Relaxed structures: Ag3In3SnSb

A uniaxial stress strained Ag3In3SnSb along [010]. Positive strain is tensile. Indices refer to the conventional cell of the ordered crystal (Pmm2). The atoms and the rest of the lattice relaxed, so that the only stress is the imposed one.

Ag3In3SnSb (Pmm2), -2.4% uniaxial strain along [010], relaxed in PBEsol:
{"group": "Pmm2", "cell": {"a": 4.389, "b": 5.826, "c": 7.159}, "sites": [["Ag", "1c", 0.5, 0, 0.7067], ["Ag", "2g", 0, 0.2569, 0.8385], ["In", "1b", 0, 0.5, 0.3236], ["In", "2h", 0.5, 0.2438, 0.0999], ["Sb", "1d", 0.5, 0.5, 0.6455], ["Sn", "1a", 0, 0, 0.4475]]}

Ag3In3SnSb (Pmm2), -1.2% uniaxial strain along [010], relaxed in PBEsol:
{"group": "Pmm2", "cell": {"a": 4.387, "b": 5.897, "c": 7.092}, "sites": [["Ag", "1c", 0.5, 0, 0.708], ["Ag", "2g", 0, 0.2578, 0.8367], ["In", "1b", 0, 0.5, 0.3236], ["In", "2h", 0.5, 0.2432, 0.1017], ["Sb", "1d", 0.5, 0.5, 0.6461], ["Sn", "1a", 0, 0, 0.4456]]}

Ag3In3SnSb (Pmm2), +1.2% uniaxial strain along [010], relaxed in PBEsol:
{"group": "Pmm2", "cell": {"a": 4.376, "b": 6.04, "c": 6.985}, "sites": [["Ag", "1c", 0.5, 0, 0.7116], ["Ag", "2g", 0, 0.2598, 0.8332], ["In", "1b", 0, 0.5, 0.3218], ["In", "2h", 0.5, 0.2413, 0.1049], ["Sb", "1d", 0.5, 0.5, 0.6475], ["Sn", "1a", 0, 0, 0.443]]}

Ag3In3SnSb (Pmm2), +2.4% uniaxial strain along [010], relaxed in PBEsol:
{"group": "Pmm2", "cell": {"a": 4.364, "b": 6.112, "c": 6.946}, "sites": [["Ag", "1c", 0.5, 0, 0.7144], ["Ag", "2g", 0, 0.2611, 0.8314], ["In", "1b", 0, 0.5, 0.3201], ["In", "2h", 0.5, 0.2401, 0.1061], ["Sb", "1d", 0.5, 0.5, 0.6479], ["Sn", "1a", 0, 0, 0.4425]]}

Ag3In3SnSb (Pmm2), +2.4% uniaxial strain along [010], other dimensions held, relaxed in PBEsol:
{"group": "Pmm2", "cell": {"a": 4.385, "b": 6.112, "c": 7.029}, "sites": [["Ag", "1c", 0.5, 0, 0.7135], ["Ag", "2g", 0, 0.2605, 0.8307], ["In", "1b", 0, 0.5, 0.3233], ["In", "2h", 0.5, 0.2411, 0.104], ["Sb", "1d", 0.5, 0.5, 0.6494], ["Sn", "1a", 0, 0, 0.4446]]}
